Relaxed structures: ZnV2O6

Biaxial strain was applied to ZnV2O6 in the (001) plane. Positive strain is tensile. The atoms and the rest of the lattice relaxed, so that the only stress is the imposed one.

ZnV2O6 (C2), +0.75% biaxial strain in the (001) plane, relaxed in PBEsol (doubtful):
{"group": "C2", "cell": {"a": 9.967, "b": 3.633, "c": 6.71, "beta": 94.49}, "sites": [["O", "4c", 0.0863, 0.9956, 0.78], ["O", "4c", 0.1437, 0.5027, 0.1347], ["O", "4c", 0.2432, 0.4999, 0.6052], ["V", "4c", 0.2343, 0.0009, 0.6838], ["Zn", "2a", 0, 0.7939, 0]]}

ZnV2O6 (C2), +1.5% biaxial strain in the (001) plane, relaxed in PBEsol (doubtful):
{"group": "C2", "cell": {"a": 10.043, "b": 3.66, "c": 6.678, "beta": 93.81}, "sites": [["O", "4c", 0.0887, 0.9959, 0.7835], ["O", "4c", 0.1429, 0.5049, 0.1376], ["O", "4c", 0.2436, 0.5013, 0.6061], ["V", "4c", 0.2354, 0.0024, 0.6836], ["Zn", "2a", 0, 0.783, 0]]}

ZnV2O6 (C2), +2.25% biaxial strain in the (001) plane, relaxed in PBEsol (doubtful):
{"group": "C2", "cell": {"a": 10.119, "b": 3.687, "c": 6.651, "beta": 93.17}, "sites": [["O", "4c", 0.092, 0.9961, 0.7876], ["O", "4c", 0.1411, 0.5066, 0.1414], ["O", "4c", 0.2442, 0.5023, 0.6069], ["V", "4c", 0.2368, 0.0036, 0.6833], ["Zn", "2a", 0, 0.7747, 0]]}

ZnV2O6 (C2), +2.25% biaxial strain in the (001) plane, other dimensions held, relaxed in PBEsol (doubtful):
{"group": "C2", "cell": {"a": 10.115, "b": 3.687, "c": 6.737, "beta": 95.47}, "sites": [["O", "4c", 0.0961, 0.9911, 0.7888], ["O", "4c", 0.1356, 0.5041, 0.1451], ["O", "4c", 0.2417, 0.4978, 0.6046], ["V", "4c", 0.2373, 0.9987, 0.682], ["Zn", "2a", 0, 0.8084, 0]]}
